Crystal record: Ba3Hf2S7 (I4/mmm)

The starting structure is a calculated one from the Alexandria database (agm002182940).

How was it computed?
Our DFT code relaxed the cell in r2SCAN, with our DFT code's soft PAW datasets, plane waves to 500 eV, Gaussian smearing of 0.1 eV. That geometry also served for the hybrid HSE06 (our DFT code). A copy was also relaxed with PBEsol (our DFT code).

Computing times, on virtual CPUs of a shared AMD EPYC server
Method | k-points | One run
r2SCAN (our DFT code) | 7×7×7 | 2 min on 1 CPU
r2SCAN (VASP) | 7×7×7 | not given
PBEsol (our DFT code) | 7×7×7 | 70 s on 1 CPU
revTPSS (VASP) | 7×7×7 | not given
TASK (VASP) | 7×7×7 | not given
HSE06 (our DFT code) | 4×4×4 | 49 s on 4 CPUs
HSE12 (our DFT code) | 4×4×4 | 52 s on 4 CPUs
One run is the wall time to compute the 12-atom cell from scratch, at fixed geometry with those k-points, plus any analysis of its bands, orbitals and charges, which differs between methods.

The formation energy's elemental references include the S8 molecule.

Where are the atoms?
{"space_group": "I4/mmm (No. 139)", "abc_angstrom": [4.975, 4.975, 25.663], "angles": [90, 90, 90], "sites": [["S", "2b", 0, 0, 0.5], ["S", "4e", 0, 0, 0.3028], ["S", "8g", 0, 0.5, 0.096], ["Ba", "2a", 0, 0, 0], ["Ba", "4e", 0, 0, 0.1815], ["Hf", "4e", 0, 0, 0.4003]]}

What is known of its stability?
At 0 K, PBEsol finds no imaginary vibration at the zone centre, though the machine-learned potential PET-OMat-S finds it unstable, with imaginary vibration in a supercell of 48 atoms (down to 60i cm⁻¹).

What does the calculation predict?
Property | r2SCAN | HSE06 | PBEsol
Band gap (eV) | 1.06 | 1.53 | 0.56
Formation energy (eV/atom) | −2.218 | n/a | −1.959
Volume per atom (Å³) | 26.46 | n/a | 25.56
Bulk modulus (GPa) | n/a | n/a | 68
Harmonic-mean electron mass (m_e) | 0.276 | n/a | 0.226
Harmonic-mean hole mass (m_e) | 0.82 | n/a | 0.76

In r2SCAN the gap is indirect; the valence edge is mainly S p; the conduction edge is mainly Hf d.